Relaxed structures: Sc2SiO5

One point defect at a time was put into Sc2SiO5: Si interstitial; He interstitial. The perfect cell has 32 atoms. Its lattice was held, and the atoms relaxed.

Sc2SiO5 (C2/c), relaxed in LDA (SIESTA):
{"group": "C2/c", "cell": {"a": 13.72, "b": 6.322, "c": 9.588, "beta": 121.93}, "sites": [["O", "8f", 0.0187, 0.3966, 0.3995], ["O", "8f", 0.0854, 0.011, 0.6305], ["O", "8f", 0.1187, 0.3012, 0.8275], ["O", "8f", 0.1957, 0.3445, 0.1768], ["O", "8f", 0.2035, 0.0746, 0.4465], ["Sc", "8f", 0.0355, 0.2568, 0.9664], ["Sc", "8f", 0.1374, 0.3706, 0.3379], ["Si", "8f", 0.1852, 0.0967, 0.8091]]}

A neutral Si interstitial in Sc2SiO5 (C2/c), 32-atom cell, relaxed in r2SCAN (VASP):
{"group": "C2", "cell": {"a": 13.701, "b": 6.436, "c": 9.978, "beta": 121.1}, "sites": [["O", "4c", 0.0152, 0.5821, 0.651], ["O", "4c", 0.0548, 0.4061, 0.164], ["O", "4c", 0.0905, 0.0285, 0.3481], ["O", "4c", 0.1168, 0.2762, 0.5741], ["O", "4c", 0.1176, 0.9481, 0.8637], ["O", "4c", 0.1236, 0.7221, 0.0815], ["O", "4c", 0.1757, 0.8999, 0.6371], ["O", "4c", 0.1894, 0.3443, 0.9207], ["O", "4c", 0.1976, 0.6456, 0.4278], ["O", "4c", 0.2275, 0.0879, 0.191], ["Sc", "4c", 0.036, 0.2586, 0.7377], ["Sc", "4c", 0.0377, 0.7382, 0.22], ["Sc", "4c", 0.1342, 0.594, 0.5796], ["Sc", "4c", 0.2004, 0.4054, 0.1317], ["Si", "2a", 0, 0.2395, 0], ["Si", "4c", 0.1753, 0.0878, 0.5315], ["Si", "4c", 0.1878, 0.9165, 0.0539]]}

A neutral Si interstitial in Sc2SiO5 (C2/c), 32-atom cell, relaxed in PBEsol (VASP):
{"group": "C2", "cell": {"a": 13.684, "b": 6.414, "c": 9.927, "beta": 121.12}, "sites": [["O", "4c", 0.0162, 0.5832, 0.6526], ["O", "4c", 0.0556, 0.402, 0.1636], ["O", "4c", 0.0907, 0.026, 0.3441], ["O", "4c", 0.1144, 0.2787, 0.5667], ["O", "4c", 0.1187, 0.9488, 0.8597], ["O", "4c", 0.1213, 0.7213, 0.0772], ["O", "4c", 0.1757, 0.9008, 0.6376], ["O", "4c", 0.1886, 0.3447, 0.9202], ["O", "4c", 0.1954, 0.646, 0.426], ["O", "4c", 0.2276, 0.0895, 0.1927], ["Sc", "4c", 0.0344, 0.2594, 0.7366], ["Sc", "4c", 0.0358, 0.7379, 0.2172], ["Sc", "4c", 0.1332, 0.5953, 0.5785], ["Sc", "4c", 0.2001, 0.4063, 0.1316], ["Si", "2a", 0, 0.2288, 0], ["Si", "4c", 0.1759, 0.0877, 0.5293], ["Si", "4c", 0.187, 0.9192, 0.0522]]}

A neutral Si interstitial in Sc2SiO5 (C2/c), 32-atom cell, relaxed in LDA (SIESTA):
{"group": "C2", "cell": {"a": 13.72, "b": 6.322, "c": 9.588, "beta": 121.93}, "sites": [["O", "4c", 0.02, 0.5862, 0.6574], ["O", "4c", 0.0577, 0.4006, 0.1658], ["O", "4c", 0.0936, 0.0227, 0.3298], ["O", "4c", 0.1089, 0.2786, 0.5462], ["O", "4c", 0.1167, 0.7208, 0.0644], ["O", "4c", 0.1208, 0.9532, 0.85], ["O", "4c", 0.1742, 0.904, 0.6332], ["O", "4c", 0.1885, 0.3415, 0.917], ["O", "4c", 0.1925, 0.6479, 0.4214], ["O", "4c", 0.2266, 0.0895, 0.1948], ["Sc", "4c", 0.0309, 0.7372, 0.2067], ["Sc", "4c", 0.0312, 0.2553, 0.7308], ["Sc", "4c", 0.1307, 0.5976, 0.5756], ["Sc", "4c", 0.1981, 0.4086, 0.1311], ["Si", "2a", 0, 0.2178, 0], ["Si", "4c", 0.1781, 0.0871, 0.5214], ["Si", "4c", 0.1871, 0.9215, 0.0483]]}

A neutral He interstitial in Sc2SiO5 (C2/c), 32-atom cell, relaxed in r2SCAN (VASP):
{"group": "C2", "cell": {"a": 13.701, "b": 6.436, "c": 9.978, "beta": 121.1}, "sites": [["He", "2a", 0, 0.0904, 0], ["O", "4c", 0.0141, 0.5949, 0.6419], ["O", "4c", 0.0155, 0.4085, 0.1451], ["O", "4c", 0.0842, 0.0293, 0.3816], ["O", "4c", 0.089, 0.9652, 0.8767], ["O", "4c", 0.1282, 0.7105, 0.1001], ["O", "4c", 0.1286, 0.2946, 0.6007], ["O", "4c", 0.1976, 0.3439, 0.9339], ["O", "4c", 0.2002, 0.6573, 0.4366], ["O", "4c", 0.2041, 0.9176, 0.6821], ["O", "4c", 0.2049, 0.0865, 0.1792], ["Sc", "4c", 0.0423, 0.7431, 0.2346], ["Sc", "4c", 0.0429, 0.2569, 0.7325], ["Sc", "4c", 0.1417, 0.6178, 0.5954], ["Sc", "4c", 0.1421, 0.388, 0.0952], ["Si", "4c", 0.1825, 0.0983, 0.557], ["Si", "4c", 0.184, 0.9034, 0.0557]]}

A neutral He interstitial in Sc2SiO5 (C2/c), 32-atom cell, relaxed in PBEsol (VASP):
{"group": "C2", "cell": {"a": 13.684, "b": 6.414, "c": 9.927, "beta": 121.12}, "sites": [["He", "2a", 0, 0.0894, 0], ["O", "4c", 0.0139, 0.5949, 0.6418], ["O", "4c", 0.0154, 0.4084, 0.1451], ["O", "4c", 0.0838, 0.0294, 0.3803], ["O", "4c", 0.0886, 0.965, 0.8752], ["O", "4c", 0.1278, 0.7087, 0.1004], ["O", "4c", 0.1282, 0.2965, 0.6011], ["O", "4c", 0.1964, 0.3422, 0.9338], ["O", "4c", 0.199, 0.6591, 0.4363], ["O", "4c", 0.2046, 0.9171, 0.6838], ["O", "4c", 0.2052, 0.087, 0.1809], ["Sc", "4c", 0.0418, 0.7425, 0.2338], ["Sc", "4c", 0.0424, 0.2575, 0.7317], ["Sc", "4c", 0.1411, 0.619, 0.5952], ["Sc", "4c", 0.1414, 0.387, 0.095], ["Si", "4c", 0.1831, 0.099, 0.5574], ["Si", "4c", 0.1845, 0.9029, 0.0559]]}
